Relaxed structures: Mn5Ga2Ge

Biaxial strain was applied to Mn5Ga2Ge in the (001) plane. Positive strain is tensile. The atoms and the rest of the lattice relaxed, so that the only stress is the imposed one.

Mn5Ga2Ge (I-4m2), -2% biaxial strain in the (001) plane, spin-polarized, not the ground state, relaxed in PBEsol:
{"group": "I-4m2", "cell": {"a": 3.639, "c": 14.524}, "sites": [["Ga", "4e", 0, 0, 0.2495], ["Ge", "2b", 0, 0, 0.5], ["Mn", "2a", 0, 0, 0], ["Mn", "4f", 0, 0.5, 0.1241], ["Mn", "4f", 0, 0.5, 0.622]]}

Mn5Ga2Ge (I-4m2), -2% biaxial strain in the (001) plane, spin-polarized, not the ground state, relaxed in r2SCAN:
{"group": "I-4m2", "cell": {"a": 3.829, "c": 14.96}, "sites": [["Ga", "4e", 0, 0, 0.2466], ["Ge", "2b", 0, 0, 0.5], ["Mn", "2a", 0, 0, 0], ["Mn", "4f", 0, 0.5, 0.1289], ["Mn", "4f", 0, 0.5, 0.6232]]}

Mn5Ga2Ge (I-4m2), -2% biaxial strain in the (001) plane, spin-polarized, not the ground state, relaxed in HSE06:
{"group": "I-4m2", "cell": {"a": 4.014, "c": 16.133}, "sites": [["Ga", "4e", 0, 0, 0.2474], ["Ge", "2b", 0, 0, 0.5], ["Mn", "2a", 0, 0, 0], ["Mn", "4f", 0, 0.5, 0.1285], ["Mn", "4f", 0, 0.5, 0.6289]]}

Mn5Ga2Ge (I-4m2), -1% biaxial strain in the (001) plane, spin-polarized, not the ground state, relaxed in PBEsol:
{"group": "I-4m2", "cell": {"a": 3.676, "c": 14.344}, "sites": [["Ga", "4e", 0, 0, 0.2492], ["Ge", "2b", 0, 0, 0.5], ["Mn", "2a", 0, 0, 0], ["Mn", "4f", 0, 0.5, 0.1247], ["Mn", "4f", 0, 0.5, 0.6219]]}

Mn5Ga2Ge (I-4m2), -1% biaxial strain in the (001) plane, spin-polarized, not the ground state, relaxed in r2SCAN:
{"group": "I-4m2", "cell": {"a": 3.868, "c": 14.819}, "sites": [["Ga", "4e", 0, 0, 0.2466], ["Ge", "2b", 0, 0, 0.5], ["Mn", "2a", 0, 0, 0], ["Mn", "4f", 0, 0.5, 0.1294], ["Mn", "4f", 0, 0.5, 0.6231]]}

Mn5Ga2Ge (I-4m2), -1% biaxial strain in the (001) plane, spin-polarized, not the ground state, relaxed in HSE06:
{"group": "I-4m2", "cell": {"a": 4.055, "c": 15.941}, "sites": [["Ga", "4e", 0, 0, 0.2467], ["Ge", "2b", 0, 0, 0.5], ["Mn", "2a", 0, 0, 0], ["Mn", "4f", 0, 0.5, 0.1293], ["Mn", "4f", 0, 0.5, 0.6279]]}

Mn5Ga2Ge (I-4m2), +1% biaxial strain in the (001) plane, spin-polarized, not the ground state, relaxed in PBEsol:
{"group": "I-4m2", "cell": {"a": 3.75, "c": 13.891}, "sites": [["Ga", "4e", 0, 0, 0.2483], ["Ge", "2b", 0, 0, 0.5], ["Mn", "2a", 0, 0, 0], ["Mn", "4f", 0, 0.5, 0.1256], ["Mn", "4f", 0, 0.5, 0.6218]]}

Mn5Ga2Ge (I-4m2), +1% biaxial strain in the (001) plane, spin-polarized, not the ground state, relaxed in r2SCAN:
{"group": "I-4m2", "cell": {"a": 3.946, "c": 14.499}, "sites": [["Ga", "4e", 0, 0, 0.2464], ["Ge", "2b", 0, 0, 0.5], ["Mn", "2a", 0, 0, 0], ["Mn", "4f", 0, 0.5, 0.1304], ["Mn", "4f", 0, 0.5, 0.6229]]}

Mn5Ga2Ge (I-4m2), +1% biaxial strain in the (001) plane, spin-polarized, not the ground state, relaxed in HSE06:
{"group": "I-4m2", "cell": {"a": 4.137, "c": 15.607}, "sites": [["Ga", "4e", 0, 0, 0.2457], ["Ge", "2b", 0, 0, 0.5], ["Mn", "2a", 0, 0, 0], ["Mn", "4f", 0, 0.5, 0.1306], ["Mn", "4f", 0, 0.5, 0.6268]]}

Mn5Ga2Ge (I-4m2), +2% biaxial strain in the (001) plane, spin-polarized, not the ground state, relaxed in PBEsol (doubtful):
{"group": "I4/mmm", "cell": {"a": 3.788, "c": 13.846}, "sites": [["Ga", "4e", 0, 0, 0.2489], ["Ge", "2b", 0, 0, 0.5], ["Mn", "2a", 0, 0, 0], ["Mn", "8g", 0, 0.5, 0.1218]]}

Mn5Ga2Ge (I-4m2), +2% biaxial strain in the (001) plane, other dimensions held, spin-polarized, not the ground state, relaxed in PBEsol:
{"group": "I-4m2", "cell": {"a": 3.788, "c": 14.141}, "sites": [["Ga", "4e", 0, 0, 0.248], ["Ge", "2b", 0, 0, 0.5], ["Mn", "2a", 0, 0, 0], ["Mn", "4f", 0, 0.5, 0.1262], ["Mn", "4f", 0, 0.5, 0.6216]]}

Mn5Ga2Ge (I-4m2), +2% biaxial strain in the (001) plane, other dimensions held, spin-polarized, not the ground state, relaxed in r2SCAN:
{"group": "I-4m2", "cell": {"a": 3.985, "c": 14.668}, "sites": [["Ga", "4e", 0, 0, 0.2464], ["Ge", "2b", 0, 0, 0.5], ["Mn", "2a", 0, 0, 0], ["Mn", "4f", 0, 0.5, 0.131], ["Mn", "4f", 0, 0.5, 0.6228]]}

Mn5Ga2Ge (I-4m2), +2% biaxial strain in the (001) plane, other dimensions held, spin-polarized, not the ground state, relaxed in HSE06:
{"group": "I-4m2", "cell": {"a": 4.178, "c": 15.782}, "sites": [["Ga", "4e", 0, 0, 0.2457], ["Ge", "2b", 0, 0, 0.5], ["Mn", "2a", 0, 0, 0], ["Mn", "4f", 0, 0.5, 0.1307], ["Mn", "4f", 0, 0.5, 0.627]]}
